Relaxed structures: TaSnS2

One point defect at a time was put into TaSnS2: Sn vacancy; Ta vacancy; O interstitial. The perfect cell has 32 atoms. Its lattice was held, and the atoms relaxed.

A neutral O interstitial in TaSnS2 (P63/mmc), 32-atom cell, relaxed in PBEsol (VASP):
{"group": "P3", "cell": {"a": 6.575, "c": 17.42}, "sites": [["O", "1b", "1/3", "2/3", 0.4984], ["S", "1a", 0, 0, 0.1587], ["S", "1a", 0, 0, 0.337], ["S", "1a", 0, 0, 0.6584], ["S", "1a", 0, 0, 0.8373], ["S", "3d", 0.0004, 0.4999, 0.8373], ["S", "3d", 0.0006, 0.5001, 0.158], ["S", "3d", 0.4992, 0.0006, 0.6584], ["S", "3d", 0.5003, 0.0021, 0.3371], ["Sn", "1a", 0, 0, 0.4965], ["Sn", "1a", 0, 0, 0.9982], ["Sn", "3d", 0.0002, 0.4997, 0.9978], ["Sn", "3d", 0.4672, 0.0231, 0.498], ["Ta", "1b", "1/3", "2/3", 0.7475], ["Ta", "1c", "2/3", "1/3", 0.247], ["Ta", "3d", 0.1669, 0.8325, 0.2479], ["Ta", "3d", 0.3337, 0.1671, 0.748]]}
